Relaxed structures: Ti2CrIr

One point defect at a time was put into Ti2CrIr: Ir-on-Ti antisite; Ir-on-Cr antisite; Ti-on-Ir antisite. The perfect cell has 32 atoms. Its lattice was held, and the atoms relaxed.

Ti2CrIr (P4/mmm), relaxed in r2SCAN:
{"group": "P4/mmm", "cell": {"a": 4.338, "c": 3.022}, "sites": [["Cr", "1a", 0, 0, 0], ["Ir", "1c", 0.5, 0.5, 0], ["Ti", "2e", 0, 0.5, 0.5]]}

A neutral Ir-on-Ti antisite in Ti2CrIr (P4/mmm), 32-atom cell, spin-polarized, relaxed in r2SCAN:
{"group": "Immm", "cell": {"a": 8.676, "b": 8.676, "c": 12.088}, "sites": [["Cr", "8m", 0.2472, 0, 0.1242], ["Cr", "8m", 0.2497, 0, 0.3744], ["Ir", "2a", 0, 0, 0], ["Ir", "8l", 0, 0.2496, 0.3756], ["Ir", "8l", 0, 0.256, 0.1269], ["Ti", "2b", 0, 0.5, 0.5], ["Ti", "2c", 0, 0, 0.5], ["Ti", "2d", 0, 0.5, 0], ["Ti", "4i", 0, 0, 0.246], ["Ti", "4j", 0, 0.5, 0.253], ["Ti", "8k", 0.25, 0.25, 0.25], ["Ti", "8n", 0.2465, 0.2463, 0]]}

A neutral Ir-on-Ti antisite in Ti2CrIr (P4/mmm), 32-atom cell, spin-polarized, relaxed in PBEsol:
{"group": "Immm", "cell": {"a": 8.607, "b": 8.607, "c": 12.022}, "sites": [["Cr", "8m", 0.2476, 0, 0.1239], ["Cr", "8m", 0.2484, 0.5, 0.1259], ["Ir", "2a", 0, 0, 0], ["Ir", "8l", 0, 0.2496, 0.3753], ["Ir", "8l", 0, 0.255, 0.1265], ["Ti", "2b", 0, 0.5, 0.5], ["Ti", "2c", 0, 0, 0.5], ["Ti", "2d", 0, 0.5, 0], ["Ti", "4i", 0, 0, 0.2464], ["Ti", "4j", 0, 0.5, 0.2526], ["Ti", "8k", 0.25, 0.25, 0.25], ["Ti", "8n", 0.2476, 0.2479, 0]]}

A neutral Ir-on-Cr antisite in Ti2CrIr (P4/mmm), 32-atom cell, spin-polarized, relaxed in r2SCAN:
{"group": "I4/mmm", "cell": {"a": 8.676, "c": 12.088}, "sites": [["Cr", "2b", 0, 0, 0.5], ["Cr", "4c", 0, 0.5, 0], ["Cr", "4d", 0, 0.5, 0.25], ["Cr", "4e", 0, 0, 0.2514], ["Ir", "2a", 0, 0, 0], ["Ir", "8f", 0.25, 0.25, 0.25], ["Ir", "8h", 0.2499, 0.2499, 0], ["Ti", "16n", 0, 0.2502, 0.375], ["Ti", "16n", 0, 0.2532, 0.1267]]}

A neutral Ir-on-Cr antisite in Ti2CrIr (P4/mmm), 32-atom cell, spin-polarized, relaxed in PBEsol:
{"group": "I4/mmm", "cell": {"a": 8.607, "c": 12.022}, "sites": [["Cr", "2b", 0, 0, 0.5], ["Cr", "4c", 0, 0.5, 0], ["Cr", "4d", 0, 0.5, 0.25], ["Cr", "4e", 0, 0, 0.2502], ["Ir", "2a", 0, 0, 0], ["Ir", "8f", 0.25, 0.25, 0.25], ["Ir", "8h", 0.2498, 0.2498, 0], ["Ti", "16n", 0, 0.2494, 0.3749], ["Ti", "16n", 0, 0.2538, 0.1267]]}

A neutral Ti-on-Ir antisite in Ti2CrIr (P4/mmm), 32-atom cell, relaxed in r2SCAN:
{"group": "I4/mmm", "cell": {"a": 8.676, "c": 12.088}, "sites": [["Cr", "8f", 0.25, 0.25, 0.25], ["Cr", "8h", 0.2425, 0.2425, 0], ["Ir", "2b", 0, 0, 0.5], ["Ir", "4c", 0, 0.5, 0], ["Ir", "4d", 0, 0.5, 0.25], ["Ir", "4e", 0, 0, 0.2494], ["Ti", "2a", 0, 0, 0], ["Ti", "16n", 0, 0.2494, 0.3751], ["Ti", "16n", 0, 0.2524, 0.1271]]}

A neutral Ti-on-Ir antisite in Ti2CrIr (P4/mmm), 32-atom cell, relaxed in PBEsol:
{"group": "I4/mmm", "cell": {"a": 8.607, "c": 12.022}, "sites": [["Cr", "8f", 0.25, 0.25, 0.25], ["Cr", "8h", 0.2434, 0.2434, 0], ["Ir", "2b", 0, 0, 0.5], ["Ir", "4c", 0, 0.5, 0], ["Ir", "4d", 0, 0.5, 0.25], ["Ir", "4e", 0, 0, 0.2496], ["Ti", "2a", 0, 0, 0], ["Ti", "16n", 0, 0.2494, 0.3752], ["Ti", "16n", 0, 0.2519, 0.1269]]}
